Relaxed structures: TaMo2C

Films of TaMo2C with (11-20) faces were cut to different thicknesses. Each has the bulk's composition, and bare surfaces. Indices refer to the conventional cell of the ordered crystal (P63/mmc). The in-plane lattice was held at the bulk's, and all atoms relaxed.

TaMo2C (P63/mmc), relaxed in PBEsol:
{"group": "P6_3/mmc", "cell": {"a": 2.997, "c": 14.195}, "sites": [["C", "2a", 0, 0, 0], ["Mo", "4f", "1/3", "2/3", 0.0829], ["Ta", "2d", "1/3", "2/3", 0.75]]}

TaMo2C (P63/mmc), relaxed in r2SCAN+SOC:
{"group": "P6_3/mmc", "cell": {"a": 3.018, "c": 14.242}, "sites": [["C", "2a", 0, 0, 0], ["Mo", "4f", "1/3", "2/3", 0.0832], ["Ta", "2d", "1/3", "2/3", 0.75]]}

The (11-20) surface of TaMo2C (P63/mmc), 4.5 Å film, relaxed in r2SCAN:
24
Lattice="14.2556 0 0 0 5.2266 0 0 0 15.9965" pbc="T T F"
C 0 2.613 6.4
C 7.128 2.613 6.4
Ta 3.564 0.814 6.714
Mo 8.348 1.035 6.699
Mo 13.035 1.035 6.699
Mo 1.22 4.191 6.699
Mo 5.907 4.191 6.699
Ta 10.692 4.412 6.714
C 0 0 7.998
C 7.128 0 7.998
Mo 1.251 1.711 7.998
Mo 5.876 1.711 7.998
Ta 10.692 1.692 7.998
Ta 3.564 3.534 7.998
Mo 8.379 3.515 7.998
Mo 13.004 3.515 7.998
Ta 3.564 0.814 9.283
Mo 8.348 1.035 9.298
Mo 13.035 1.035 9.298
Mo 1.22 4.191 9.298
Mo 5.907 4.191 9.298
Ta 10.692 4.412 9.283
C 0 2.613 9.597
C 7.128 2.613 9.597

The (11-20) surface of TaMo2C (P63/mmc), 4.5 Å film, relaxed in PBEsol:
24
Lattice="14.1953 0 0 0 5.1901 0 0 0 15.9965" pbc="T T F"
C 0 2.595 6.423
C 7.098 2.595 6.423
Ta 3.549 0.809 6.716
Mo 8.306 1.004 6.691
Mo 12.987 1.004 6.691
Mo 1.209 4.186 6.691
Mo 5.889 4.186 6.691
Ta 10.647 4.381 6.716
C 0 0 7.998
C 7.098 0 7.998
Mo 1.236 1.71 7.998
Mo 5.861 1.71 7.998
Ta 10.647 1.672 7.998
Ta 3.549 3.519 7.998
Mo 8.334 3.48 7.998
Mo 12.959 3.48 7.998
Ta 3.549 0.809 9.28
Mo 8.306 1.004 9.305
Mo 12.987 1.004 9.305
Mo 1.209 4.186 9.305
Mo 5.889 4.186 9.305
Ta 10.647 4.381 9.28
C 0 2.595 9.574
C 7.098 2.595 9.574

The (11-20) surface of TaMo2C (P63/mmc), 6.0 Å film, relaxed in r2SCAN (doubtful: the cells may differ in a second way, such as a distortion that only some of them made, so their differences needn't come from the stated change):
32
Lattice="14.2556 0 0 0 5.2266 0 0 0 17.4948" pbc="T T F"
C 0 2.613 6.342
C 7.128 2.613 6.342
Mo 8.291 1.048 6.621
Mo 13.092 1.048 6.621
Mo 1.164 4.179 6.621
Mo 5.964 4.179 6.621
Ta 3.564 1.551 6.728
Ta 10.692 3.676 6.728
C 0 0 7.932
C 7.128 0 7.932
Ta 10.692 1.069 7.881
Mo 1.273 1.762 7.946
Mo 5.855 1.762 7.946
Mo 8.401 3.465 7.946
Mo 12.983 3.465 7.946
Ta 3.564 4.158 7.881
Mo 8.401 0.852 9.549
Mo 12.983 0.852 9.549
Mo 1.273 4.375 9.549
Mo 5.855 4.375 9.549
Ta 3.564 1.544 9.614
C 0 2.613 9.563
C 7.128 2.613 9.563
Ta 10.692 3.682 9.614
Ta 10.692 1.063 10.767
Ta 3.564 4.164 10.767
Mo 1.164 1.566 10.874
Mo 5.964 1.566 10.874
Mo 8.291 3.661 10.874
Mo 13.092 3.661 10.874
C 0 0 11.153
C 7.128 0 11.153

The (11-20) surface of TaMo2C (P63/mmc), 6.0 Å film, relaxed in PBEsol (doubtful: the cells may differ in a second way, such as a distortion that only some of them made, so their differences needn't come from the stated change):
32
Lattice="14.1953 0 0 0 5.1901 0 0 0 17.4948" pbc="T T F"
C 0 2.595 6.365
C 7.098 2.595 6.365
Mo 8.269 1.025 6.633
Mo 13.024 1.025 6.633
Mo 1.171 4.165 6.633
Mo 5.927 4.165 6.633
Ta 3.549 1.191 6.817
Ta 10.647 3.999 6.817
C 0 0 7.949
C 7.098 0 7.949
Ta 10.647 1.392 7.887
Ta 3.549 3.798 7.887
Mo 1.219 1.747 7.977
Mo 5.879 1.747 7.977
Mo 8.317 3.443 7.977
Mo 12.976 3.443 7.977
Mo 8.317 0.848 9.518
Mo 12.976 0.848 9.518
C 0 2.595 9.546
C 7.098 2.595 9.546
Mo 1.219 4.342 9.518
Mo 5.879 4.342 9.518
Ta 3.549 1.203 9.607
Ta 10.647 3.987 9.607
Ta 10.647 1.404 10.678
Ta 3.549 3.786 10.678
Mo 1.171 1.57 10.862
Mo 5.927 1.57 10.862
Mo 8.269 3.62 10.862
Mo 13.024 3.62 10.862
C 0 0 11.13
C 7.098 0 11.13

The (11-20) surface of TaMo2C (P63/mmc), 7.5 Å film, relaxed in r2SCAN:
40
Lattice="14.2556 0 0 0 5.2266 0 0 0 18.9931" pbc="T T F"
C 0 2.613 6.333
C 7.128 2.613 6.333
Mo 8.346 1.047 6.63
Mo 13.038 1.047 6.63
Mo 1.218 4.179 6.63
Mo 5.91 4.179 6.63
Ta 3.564 1.029 6.803
Ta 10.692 4.197 6.803
C 0 0 7.915
C 7.128 0 7.915
Ta 10.692 1.563 7.905
Ta 3.564 3.664 7.905
Mo 1.2 1.763 7.976
Mo 5.928 1.763 7.976
Mo 8.328 3.464 7.976
Mo 13.056 3.464 7.976
Ta 3.564 0.845 9.497
Mo 8.318 0.848 9.497
Mo 13.066 0.848 9.497
C 0 2.613 9.497
C 7.128 2.613 9.497
Mo 1.19 4.378 9.497
Mo 5.938 4.378 9.497
Ta 10.692 4.381 9.497
Mo 1.2 1.763 11.017
Mo 5.928 1.763 11.017
Mo 8.328 3.464 11.017
Mo 13.056 3.464 11.017
C 0 0 11.078
C 7.128 0 11.078
Ta 10.692 1.563 11.088
Ta 3.564 3.664 11.088
Ta 3.564 1.029 12.19
Ta 10.692 4.197 12.19
Mo 8.346 1.047 12.363
Mo 13.038 1.047 12.363
Mo 1.218 4.179 12.363
Mo 5.91 4.179 12.363
C 0 2.613 12.66
C 7.128 2.613 12.66

The (11-20) surface of TaMo2C (P63/mmc), 7.5 Å film, relaxed in PBEsol:
40
Lattice="14.1953 0 0 0 5.1901 0 0 0 18.9931" pbc="T T F"
C 0 2.595 6.365
C 7.098 2.595 6.365
Mo 8.31 1.023 6.643
Mo 12.983 1.023 6.643
Mo 1.212 4.168 6.643
Mo 5.885 4.168 6.643
Ta 3.549 0.993 6.821
Ta 10.647 4.197 6.821
C 0 0 7.934
C 7.098 0 7.934
Ta 10.647 1.579 7.921
Ta 3.549 3.611 7.921
Mo 1.187 1.749 7.988
Mo 5.91 1.749 7.988
Mo 8.285 3.441 7.988
Mo 13.008 3.441 7.988
Ta 3.549 0.821 9.497
Mo 8.282 0.84 9.497
Mo 13.011 0.84 9.497
C 0 2.595 9.497
C 7.098 2.595 9.497
Mo 1.184 4.351 9.497
Mo 5.913 4.351 9.497
Ta 10.647 4.369 9.497
Mo 1.187 1.749 11.005
Mo 5.91 1.749 11.005
Mo 8.285 3.441 11.005
Mo 13.008 3.441 11.005
C 0 0 11.06
C 7.098 0 11.06
Ta 10.647 1.579 11.072
Ta 3.549 3.611 11.072
Ta 3.549 0.993 12.172
Ta 10.647 4.197 12.172
Mo 8.31 1.023 12.35
Mo 12.983 1.023 12.35
Mo 1.212 4.168 12.35
Mo 5.885 4.168 12.35
C 0 2.595 12.629
C 7.098 2.595 12.629

The (11-20) surface of TaMo2C (P63/mmc), 7.5 Å film, relaxed in r2SCAN+SOC:
40
Lattice="14.2424 0 0 0 5.2277 0 0 0 18.9931" pbc="T T F"
C 0 2.614 6.336
C 7.121 2.614 6.336
Mo 8.343 1.046 6.631
Mo 13.02 1.046 6.631
Mo 1.222 4.182 6.631
Mo 5.899 4.182 6.631
Ta 3.561 1.012 6.799
Ta 10.682 4.216 6.799
C 0 0 7.913
C 7.121 0 7.913
Ta 10.682 1.573 7.913
Ta 3.561 3.654 7.913
Mo 1.198 1.761 7.974
Mo 5.923 1.761 7.974
Mo 8.319 3.466 7.974
Mo 13.045 3.466 7.974
Ta 3.561 0.845 9.497
Mo 8.31 0.85 9.497
Mo 13.054 0.85 9.497
C 0 2.614 9.497
C 7.121 2.614 9.497
Mo 1.188 4.378 9.497
Mo 5.933 4.378 9.497
Ta 10.682 4.382 9.497
Mo 1.198 1.761 11.019
Mo 5.923 1.761 11.019
Mo 8.319 3.466 11.019
Mo 13.045 3.466 11.019
C 0 0 11.08
C 7.121 0 11.08
Ta 10.682 1.573 11.08
Ta 3.561 3.654 11.08
Ta 3.561 1.012 12.194
Ta 10.682 4.216 12.194
Mo 8.343 1.046 12.362
Mo 13.02 1.046 12.362
Mo 1.222 4.182 12.362
Mo 5.899 4.182 12.362
C 0 2.614 12.657
C 7.121 2.614 12.657
